Orthorhombic BiGaO3 from first principles

The starting structure is a calculated one from the Alexandria database (agm005765475).

Structure relaxed by HSE06 in our DFT code. Relaxed separately: r2SCAN (our DFT code).

Computing times, on virtual CPUs of a shared AMD EPYC server
Method | k-points | One run
HSE06 (our DFT code) | 8×5×5 | 94 s on 4 CPUs
HSE06 (VASP) | 4×3×3 | not given
r2SCAN (our DFT code) | 8×5×5 | 76 s on 1 CPU
LAK (VASP) | 8×5×5 | not given
TASK (VASP) | 8×5×5 | not given
DD-RSH-CAM (our DFT code) | 4×3×3 | 92 s on 1 CPU
HSE06+BSE (VASP) | 8×5×5 | not given
One run is the wall time to compute the 10-atom cell from scratch, at fixed geometry with those k-points, plus any analysis of its bands, orbitals and charges, which differs between methods. One run of DD-RSH-CAM (our DFT code) leaves out the run for its permittivity. Semilocal runs correct the energies, forces and stresses of HSE06 (VASP) for a coarse k-mesh, and a single run's time leaves them out. The time of a method with +BSE in its name includes its semilocal bands and screening, but not the run whose gap it borrows.

Spin-orbit coupling is left out of the properties listed below, though the crystal holds Bi. For the thermal conductivity, force constants were fitted to randomly displaced supercells, with k-meshes of their own, for the phonons' Boltzmann equation with three-phonon, four-phonon and isotope scattering. The crystal is perfect, ordered and at its 0 K volume, and conduction and scattering by electrons are left out. With r2SCAN or PBEsol, half of about 90 measured crystals came within a fifth and nine in ten within a factor of 2, not counting the softest and most anharmonic, for which no value is given. Heat that tunnels between modes is added, by Wigner's formula. Where vibrations are sensitive to thermal motion, as here, PBEsol has typically come out a sixth too low.

The crystal is orthorhombic (Pmc21). Its primitive cell in extended XYZ format, in Å:
10
Lattice="3.6212 0 0 0 5.8694 0 0 0 6.081" pbc="T T T"
O 0 1.349 2.162
O 0 4.52 5.202
O 1.811 0.236 3.731
O 1.811 5.633 0.691
O 1.811 2.558 0.669
O 1.811 3.311 3.71
Ga 1.811 1.822 2.621
Ga 1.811 4.047 5.661
Bi 0 1.003 0.015
Bi 0 4.866 3.055

Property | Method and value
Band gap (eV) | HSE06 gives 3.66, r2SCAN gives 3.00
Formation energy (eV/atom) | HSE06 gives −1.496, r2SCAN gives −1.659
Volume per atom (Å³) | HSE06 gives 12.92, r2SCAN gives 12.86
Mean lattice thermal conductivity at 300 K (W/(m K)) | r2SCAN gives 3.33

In HSE06 the gap is indirect; the valence edge is mainly O p and Bi s. Excitons were added by the Bethe-Salpeter equation (HSE06+BSE, in VASP), on r2SCAN bands moved rigidly to the gap of HSE06. The equation's k-mesh and limited bands can put its refractive index 5% off, or 10% near the absorption edge. HSE06's gap is often 1 to 3 eV too narrow in a wide-gap crystal, and about 1 eV in a thin film, which puts the excitons too low by as much, and an index up to 15% too high. In HSE06+BSE, the mean refractive index at 589 nm is 2.42. The cohesive energies that follow leave out zero-point motion and spin-orbit coupling. Auxiliary-field quantum Monte Carlo (AFQMC, in our DFT code with VASP) gives a cohesive energy of 4.41 ± 0.13 eV/atom at the HSE06 geometry, while PBEsol gives 4.79, r2SCAN gives 4.35, Hartree-Fock gives 2.10 and the RPA on Hartree-Fock's orbitals gives 3.88.

A sample of this composition has been made, with a cell that fits Pcca (Belik et al., 2006).

At 0 K, PBEsol in our DFT code finds no imaginary vibration at the zone centre.